Relaxed structures: BaRh2As2

Films of BaRh2As2 with (101) faces were cut to different thicknesses. Each has the bulk's composition, and bare surfaces. Indices refer to the conventional cell of the ordered crystal (I4/mmm). The in-plane lattice was held at the bulk's, and all atoms relaxed.

The (101) surface of BaRh2As2 (I4/mmm), 3.8 Å film, relaxed in r2SCAN (VASP):
5
Lattice="4.0527 0 0 -2.0264 6.825 0 0 0 15.7491" pbc="T T F"
As 0 5.729 6.588
Rh 2.026 4.581 6.975
Ba 0 1.225 7.875
Rh 0 4.695 8.774
As 2.026 3.546 9.161

The (101) surface of BaRh2As2 (I4/mmm), 3.8 Å film, relaxed in PBEsol (GPAW):
5
Lattice="4.0342 0 0 -2.0171 6.7212 0 0 0 15.7491" pbc="T T F"
As 0 5.644 6.566
Rh 2.017 4.49 6.978
Ba 0 1.207 7.875
Rh 0 4.644 8.771
As 2.017 3.491 9.183
